Trigonal WMoSi from first principles

This crystal was derived from WMoC (R3m; itself made from Mo2N by substitution) by replacing C by Si.

Method
PBEsol: plane-wave DFT, gave the structure
r2SCAN: meta-GGA DFT, relaxed for itself

Computing times, on virtual CPUs of a shared Intel Xeon (Granite Rapids) server
Method | k-points | One run
PBEsol | 14×14×14 | 73 s on 1 CPU
r2SCAN | 14×14×14 | 76 s on 1 CPU
One run is the wall time to compute the 3-atom cell from scratch, at fixed geometry with those k-points, plus any analysis of its bands, orbitals and charges, which differs between methods.

The cell's proportions changed by 41% as it relaxed. A machine-learned potential finds that this structure, once disturbed, distorts and gains at least 138 meV per atom. The plasma energy is the unscreened one, from the bands' slopes on the Fermi surface, which was sampled on a fine grid of its own, and not on the k-mesh. It is not the plasmon's energy, which is shifted by transitions between bands. Among metals that have been measured, Drude fits to optical data mostly come within 10% of such values for simple and noble metals. They are up to about 40% lower for transition metals and their compounds, and lower still for strongly correlated ones. The mean over directions is a root mean square. Spin-orbit coupling can matter with W: in tests on metals with 5d elements, it lowered the plasma energy by 5% typically and 17% at most. The product ρλ of resistivity and mean free path follows from the Fermi surface alone, which was sampled on a fine grid of its own, and not on the k-mesh. It assumes one mean free path λ for all electrons, and gives neither ρ nor λ by itself. The smaller it is, the less resistivity a thin film's or wire's surfaces add. As a guide to real films it is rough: among metals that have been measured, fits to resistivity against thickness match it for some, and are larger for most, at times tenfold. The mean over directions is a harmonic one. Spin-orbit coupling can matter with W: in tests on W and Pt, it raised ρλ by 10 to 25%.

Structure
Trigonal, R3m (No. 160, hexagonal axes), with a = 2.813 Å, c = 19.402 Å
Si 3a (0, 0, 0.9994)
Mo 3a (0, 0, 0.2250)
W 3a (0, 0, 0.7755)

Stability
At 0 K, PBEsol finds it unstable against strain. In PBEsol it is unstable against its elements.

Properties
Method | Formation energy (eV/atom) | Volume per atom (Å³) | Drude plasma energy (mean over directions), in eV | Resistivity times mean free path, ρλ (mean over directions), in 10⁻¹⁶ Ω m²
PBEsol | 0.138 | 14.78 | 5.86 | 6.40
r2SCAN | 0.254 | 14.95 | 6.75 | 5.78

It has no band gap in PBEsol, and the states at the Fermi level are mainly Mo d and W d.